Triclinic CsRbLu2Se4 from first principles

This crystal was built from CsRbLu2Se4 (C2/m; itself made from CsLuS2 by substitution) by rearranging the Rb and Cs atoms into a pattern of space group P1.

We optimised the atoms and lattice with plane-wave PBE in VASP. We then ran the hybrid HSE06@PBE (GPAW) on the result.

Computing times, on virtual CPUs of a shared server
Method | k-points | One run
PBE (VASP) | 3×3×2 | not given
HSE06@PBE (GPAW) | 2×2×1 | 4.7 min on 8 CPUs
One run is the wall time to compute the 24-atom cell from scratch, at fixed geometry with those k-points, plus any analysis of its bands, orbitals and charges, which differs between methods.

Band gap (eV): PBE gives 1.96, HSE06@PBE gives 2.83
Formation energy (eV/atom): PBE gives −1.694
Volume per atom (Å³): PBE gives 30.93

In PBE the gap is indirect; the valence edge is mainly Se p; the conduction edge is mainly Lu d. Local-orbital PBEsol in the program CP2K has no result, as it failed a test of convergence.

At 0 K, the machine-learned potential SevenNet-l3i5 finds no imaginary vibration at the zone centre.

The crystal is triclinic (P1). Its primitive cell in POSCAR format:
CsRbLu2Se4
1.0
1.0193 4.1811 -7.1676
-8.2655 -2.0874 0.044
-1.0231 8.356 7.1676
Se Rb Cs Lu
12 3 3 6
Direct
0.6877 0.6861 0.0801
0.0229 0.6942 0.4118
0.353 0.6895 0.7434
0.8082 0.3213 0.9262
0.1399 0.3135 0.2611
0.4719 0.317 0.591
0.522 0.6901 0.4089
0.8566 0.6885 0.743
0.1889 0.686 0.0803
0.641 0.3133 0.2614
0.9754 0.3159 0.5905
0.3073 0.3171 0.9231
0.8312 0.002 0.3355
0.1646 0.0042 0.667
0.3312 0.0022 0.3358
0.498 0.0021 0.0023
0.9976 0.0019 0.002
0.6648 0.0041 0.6677
0.915 0.5024 0.1703
0.2478 0.5042 0.5011
0.581 0.5038 0.8344
0.414 0.5 0.1689
0.7482 0.5031 0.5013
0.0814 0.5028 0.8345